Pb5HfMn4O15 (Cmm2)

The starting structure is that of Pb5ZrTi4O15 (Cmm2), with Ti replaced by Mn, and Zr replaced by Hf.

VASP relaxed the atoms and the lattice in PBE+U, with PBE PAW potentials (O, Mn_pv, Hf_pv, Pb_d), a 520 eV cutoff, Gaussian smearing of 0.05 eV, U = 3.9 eV on Mn d and 5×4×4 k-points along the computed cell's own vectors. r2SCAN was run once at that geometry, with no U, from the same starting spins. The spins are collinear and spin–orbit coupling is left out, so no moment has an orbital part. An atom's moment is the part within a sphere round it, so the atoms' moments needn't add up to the cell's. In a test, such moments on V to Ni lay typically 0.2 to 0.4 μB from measured ordered moments. In a test, a search of spin orders like the one below ended with antiparallel spins for three in four known antiferromagnets, and with parallel ones for seven in eight ferromagnets.

Computing times, on virtual CPUs of a shared Intel Xeon server
Method | k-points | Work | Runs | Total CPU time
PBE+U (VASP) | 5×4×4 | 1 cell of 25 atoms, relaxed | 10 | 8 h
r2SCAN (VASP) | 5×4×4 | 1 cell of 25 atoms, fixed geometry | 1 | 96 min
A total includes any relaxation, mostly from another method's geometry, and further runs for band edges, spin states, other properties or references, whose cells and meshes can differ.

In a metal, r2SCAN tends to overstate moments. The PBE+U formation energy is against the pure elements, each relaxed by the same method but with no U on Mn. It includes the fitted corrections of Wang et al. (2021) that the Materials Project uses: −0.687 eV for each O and −1.668 eV for each Mn. In a test on known compounds, such values lay typically 0.05 eV per atom from measured enthalpies, and over 0.18 in one case of ten. It doesn't show whether the crystal is stable against other compounds.

Property | Method and value
Net spin moment of the 25-atom cell | PBE+U gives 12.15 μB, r2SCAN gives 12.10 μB
Formation energy | PBE+U gives −1.881 eV/atom
Volume | PBE+U gives 12.68 Å³ per atom

In PBE+U the state given has parallel spins, and no gap or one of under 0.1 eV. Its spins started with sizes of 5 μB on Mn. The crystal was first relaxed from a start with parallel spins, and two other patterns of signs were then tried at that geometry. The first state is the one given. The nearest other had antiparallel spins that don't cancel, with a net moment of 5.92 μB for this cell, and lay 16 meV per atom of Mn above it. An order that wasn't tried may lie lower. The relaxation kept the symmetry of the atoms and their starting spins. Any distortions of under 0.02 Å were then averaged out.

The crystal is orthorhombic, Cmm2 (No. 35), with a = 5.534 Å, b = 27.701 Å, c = 4.136 Å. These and the sites are of the conventional cell, and the computed one has 25 atoms.

Element | Site | Position | Spin moment in PBE+U (μB) | Spin moment in r2SCAN (μB)
O | 8f | 0.2518, 0.1517, 0.3826 | −0.09 | −0.02
O | 4c | 1/4, 1/4, 0.3797 | −0.12 | −0.03
O | 8f | 0.2384, 0.0530, 0.4014 | −0.05 | 0.00
O | 4e | 0, 0.3004, 0.8988 | −0.16 | −0.05
O | 4e | 0, 0.1044, 0.9018 | −0.16 | −0.05
O | 2b | 0, 1/2, 0.9290 | −0.01 | 0.01
Mn | 4e | 0, 0.1018, 0.4387 | 3.33 | 2.99
Mn | 4e | 0, 0.2988, 0.4399 | 3.41 | 3.05
Hf | 2b | 0, 1/2, 0.4429 | −0.02 | −0.01
Pb | 4e | 0, 0.3940, 0.9766 | −0.01 | 0.00
Pb | 2a | 0, 0, 0.9845 | 0.00 | 0.01
Pb | 4e | 0, 0.1996, 0.9877 | −0.04 | −0.01